Relaxed structures: Mg5Zn

In Mg5Zn, every Mg atom was replaced by Al, Ag or Cd. Each began in the structure of Mg5Zn, and the atoms and the lattice relaxed within its symmetry.

Mg5Zn (P-6m2), relaxed in optB86b-vdW (VASP):
{"group": "P-6m2", "cell": {"a": 3.158, "c": 14.722}, "sites": [["Mg", "1e", "2/3", "1/3", 0], ["Mg", "2g", 0, 0, 0.1759], ["Mg", "2i", "2/3", "1/3", 0.3519], ["Zn", "1b", 0, 0, 0.5]]}

Mg5Zn (P-6m2), relaxed in mBEEF (VASP):
{"group": "P-6m2", "cell": {"a": 3.126, "c": 14.793}, "sites": [["Mg", "1e", "2/3", "1/3", 0], ["Mg", "2g", 0, 0, 0.1761], ["Mg", "2i", "2/3", "1/3", 0.3514], ["Zn", "1b", 0, 0, 0.5]]}

Mg5Zn (P-6m2), relaxed in LAK (VASP):
{"group": "P-6m2", "cell": {"a": 3.138, "c": 14.781}, "sites": [["Mg", "1e", "2/3", "1/3", 0], ["Mg", "2g", 0, 0, 0.1746], ["Mg", "2i", "2/3", "1/3", 0.3488], ["Zn", "1b", 0, 0, 0.5]]}

Mg5Zn (P-6m2), relaxed in HSE06 (our DFT code):
{"group": "P-6m2", "cell": {"a": 3.171, "c": 14.834}, "sites": [["Mg", "1e", "2/3", "1/3", 0], ["Mg", "2g", 0, 0, 0.1751], ["Mg", "2i", "2/3", "1/3", 0.3497], ["Zn", "1b", 0, 0, 0.5]]}

Mg5Zn (P-6m2), relaxed in LDA (SIESTA):
{"group": "P-6m2", "cell": {"a": 3.085, "c": 14.503}, "sites": [["Mg", "1e", "2/3", "1/3", 0], ["Mg", "2g", 0, 0, 0.1763], ["Mg", "2i", "2/3", "1/3", 0.3523], ["Zn", "1b", 0, 0, 0.5]]}

Al5Zn (P-6m2), relaxed in PBEsol (our DFT code):
{"group": "P-6m2", "cell": {"a": 2.815, "c": 14.0}, "sites": [["Al", "1e", "2/3", "1/3", 0], ["Al", "2g", 0, 0, 0.1693], ["Al", "2i", "2/3", "1/3", 0.3386], ["Zn", "1b", 0, 0, 0.5]]}

Al5Zn (P-6m2), relaxed in optB86b-vdW (VASP):
{"group": "P-6m2", "cell": {"a": 2.829, "c": 14.145}, "sites": [["Al", "1e", "2/3", "1/3", 0], ["Al", "2g", 0, 0, 0.1689], ["Al", "2i", "2/3", "1/3", 0.3378], ["Zn", "1b", 0, 0, 0.5]]}

Al5Zn (P-6m2), relaxed in mBEEF (VASP):
{"group": "P-6m2", "cell": {"a": 2.808, "c": 14.067}, "sites": [["Al", "1e", "2/3", "1/3", 0], ["Al", "2g", 0, 0, 0.1689], ["Al", "2i", "2/3", "1/3", 0.3379], ["Zn", "1b", 0, 0, 0.5]]}

Al5Zn (P-6m2), relaxed in LAK (VASP):
{"group": "P-6m2", "cell": {"a": 2.807, "c": 13.929}, "sites": [["Al", "1e", "2/3", "1/3", 0], ["Al", "2g", 0, 0, 0.1674], ["Al", "2i", "2/3", "1/3", 0.3349], ["Zn", "1b", 0, 0, 0.5]]}

Al5Zn (P-6m2), relaxed in HSE06 (our DFT code):
{"group": "P-6m2", "cell": {"a": 2.847, "c": 13.94}, "sites": [["Al", "1e", "2/3", "1/3", 0], ["Al", "2g", 0, 0, 0.1674], ["Al", "2i", "2/3", "1/3", 0.335], ["Zn", "1b", 0, 0, 0.5]]}

Al5Zn (P-6m2), relaxed in LDA (SIESTA):
{"group": "P-6m2", "cell": {"a": 2.778, "c": 13.802}, "sites": [["Al", "1e", "2/3", "1/3", 0], ["Al", "2g", 0, 0, 0.1704], ["Al", "2i", "2/3", "1/3", 0.3405], ["Zn", "1b", 0, 0, 0.5]]}

Ag5Zn (P-6m2), relaxed in PBEsol (our DFT code):
{"group": "P-6m2", "cell": {"a": 2.86, "c": 13.761}, "sites": [["Ag", "1e", "2/3", "1/3", 0], ["Ag", "2g", 0, 0, 0.1715], ["Ag", "2i", "2/3", "1/3", 0.3432], ["Zn", "1b", 0, 0, 0.5]]}

Ag5Zn (P-6m2), relaxed in optB86b-vdW (VASP):
{"group": "P-6m2", "cell": {"a": 2.889, "c": 13.893}, "sites": [["Ag", "1e", "2/3", "1/3", 0], ["Ag", "2g", 0, 0, 0.1713], ["Ag", "2i", "2/3", "1/3", 0.3427], ["Zn", "1b", 0, 0, 0.5]]}

Ag5Zn (P-6m2), relaxed in mBEEF (VASP):
{"group": "P-6m2", "cell": {"a": 2.904, "c": 13.95}, "sites": [["Ag", "1e", "2/3", "1/3", 0], ["Ag", "2g", 0, 0, 0.1722], ["Ag", "2i", "2/3", "1/3", 0.3443], ["Zn", "1b", 0, 0, 0.5]]}

Ag5Zn (P-6m2), relaxed in LAK (VASP):
{"group": "P-6m2", "cell": {"a": 2.996, "c": 14.419}, "sites": [["Ag", "1e", "2/3", "1/3", 0], ["Ag", "2g", 0, 0, 0.172], ["Ag", "2i", "2/3", "1/3", 0.3437], ["Zn", "1b", 0, 0, 0.5]]}

Ag5Zn (P-6m2), relaxed in HSE06 (our DFT code):
{"group": "P-6m2", "cell": {"a": 2.942, "c": 13.869}, "sites": [["Ag", "1e", "2/3", "1/3", 0], ["Ag", "2g", 0, 0, 0.1714], ["Ag", "2i", "2/3", "1/3", 0.3427], ["Zn", "1b", 0, 0, 0.5]]}

Ag5Zn (P-6m2), relaxed in LDA (SIESTA):
{"group": "P-6m2", "cell": {"a": 2.823, "c": 13.624}, "sites": [["Ag", "1e", "2/3", "1/3", 0], ["Ag", "2g", 0, 0, 0.1716], ["Ag", "2i", "2/3", "1/3", 0.3435], ["Zn", "1b", 0, 0, 0.5]]}

Cd5Zn (P-6m2), relaxed in PBEsol (our DFT code):
{"group": "P-6m2", "cell": {"a": 2.955, "c": 15.723}, "sites": [["Cd", "1e", "2/3", "1/3", 0], ["Cd", "2g", 0, 0, 0.1759], ["Cd", "2i", "2/3", "1/3", 0.3502], ["Zn", "1b", 0, 0, 0.5]]}

Cd5Zn (P-6m2), relaxed in optB86b-vdW (VASP):
{"group": "P-6m2", "cell": {"a": 2.998, "c": 15.934}, "sites": [["Cd", "1e", "2/3", "1/3", 0], ["Cd", "2g", 0, 0, 0.1758], ["Cd", "2i", "2/3", "1/3", 0.3497], ["Zn", "1b", 0, 0, 0.5]]}

Cd5Zn (P-6m2), relaxed in mBEEF (VASP) (doubtful: it relaxed to a cell whose proportions differ from the given one's by over 8%):
{"group": "P-6m2", "cell": {"a": 2.922, "c": 17.423}, "sites": [["Cd", "1e", "2/3", "1/3", 0], ["Cd", "2g", 0, 0, 0.1817], ["Cd", "2i", "2/3", "1/3", 0.358], ["Zn", "1b", 0, 0, 0.5]]}

Cd5Zn (P-6m2), relaxed in LAK (VASP) (doubtful: it relaxed to a cell whose proportions differ from the given one's by over 8%):
{"group": "P-6m2", "cell": {"a": 3.034, "c": 17.81}, "sites": [["Cd", "1e", "2/3", "1/3", 0], ["Cd", "2g", 0, 0, 0.1837], ["Cd", "2i", "2/3", "1/3", 0.3603], ["Zn", "1b", 0, 0, 0.5]]}

Cd5Zn (P-6m2), relaxed in HSE06 (our DFT code):
{"group": "P-6m2", "cell": {"a": 3.022, "c": 15.912}, "sites": [["Cd", "1e", "2/3", "1/3", 0], ["Cd", "2g", 0, 0, 0.1764], ["Cd", "2i", "2/3", "1/3", 0.3506], ["Zn", "1b", 0, 0, 0.5]]}

Cd5Zn (P-6m2), relaxed in LDA (SIESTA):
{"group": "P-6m2", "cell": {"a": 2.91, "c": 15.206}, "sites": [["Cd", "1e", "2/3", "1/3", 0], ["Cd", "2g", 0, 0, 0.1746], ["Cd", "2i", "2/3", "1/3", 0.348], ["Zn", "1b", 0, 0, 0.5]]}

Cd5Zn (P-6m2), held on the lattice of Mg5Zn, relaxed in r2SCAN (our DFT code):
{"group": "P-6m2", "cell": {"a": 3.151, "c": 14.717}, "sites": [["Cd", "1e", "2/3", "1/3", 0], ["Cd", "2g", 0, 0, 0.1753], ["Cd", "2i", "2/3", "1/3", 0.3495], ["Zn", "1b", 0, 0, 0.5]]}

Cd5Zn (P-6m2), held on the lattice of Mg5Zn, relaxed in PBEsol (our DFT code):
{"group": "P-6m2", "cell": {"a": 3.146, "c": 14.688}, "sites": [["Cd", "1e", "2/3", "1/3", 0], ["Cd", "2g", 0, 0, 0.175], ["Cd", "2i", "2/3", "1/3", 0.349], ["Zn", "1b", 0, 0, 0.5]]}

Cd5Zn (P-6m2), held on the lattice of Mg5Zn, relaxed in optB86b-vdW (VASP):
{"group": "P-6m2", "cell": {"a": 3.158, "c": 14.722}, "sites": [["Cd", "1e", "2/3", "1/3", 0], ["Cd", "2g", 0, 0, 0.1744], ["Cd", "2i", "2/3", "1/3", 0.3482], ["Zn", "1b", 0, 0, 0.5]]}

Cd5Zn (P-6m2), held on the lattice of Mg5Zn, relaxed in mBEEF (VASP):
{"group": "P-6m2", "cell": {"a": 3.127, "c": 14.785}, "sites": [["Cd", "1e", "2/3", "1/3", 0], ["Cd", "2g", 0, 0, 0.1754], ["Cd", "2i", "2/3", "1/3", 0.3493], ["Zn", "1b", 0, 0, 0.5]]}

Cd5Zn (P-6m2), held on the lattice of Mg5Zn, relaxed in LAK (VASP):
{"group": "P-6m2", "cell": {"a": 3.138, "c": 14.781}, "sites": [["Cd", "1e", "2/3", "1/3", 0], ["Cd", "2g", 0, 0, 0.1753], ["Cd", "2i", "2/3", "1/3", 0.3491], ["Zn", "1b", 0, 0, 0.5]]}

Cd5Zn (P-6m2), held on the lattice of Mg5Zn, relaxed in HSE06 (our DFT code):
{"group": "P-6m2", "cell": {"a": 3.17, "c": 14.841}, "sites": [["Cd", "1e", "2/3", "1/3", 0], ["Cd", "2g", 0, 0, 0.1739], ["Cd", "2i", "2/3", "1/3", 0.3471], ["Zn", "1b", 0, 0, 0.5]]}

Cd5Zn (P-6m2), held on the lattice of Mg5Zn, relaxed in LDA (SIESTA):
{"group": "P-6m2", "cell": {"a": 3.086, "c": 14.504}, "sites": [["Cd", "1e", "2/3", "1/3", 0], ["Cd", "2g", 0, 0, 0.1746], ["Cd", "2i", "2/3", "1/3", 0.3481], ["Zn", "1b", 0, 0, 0.5]]}
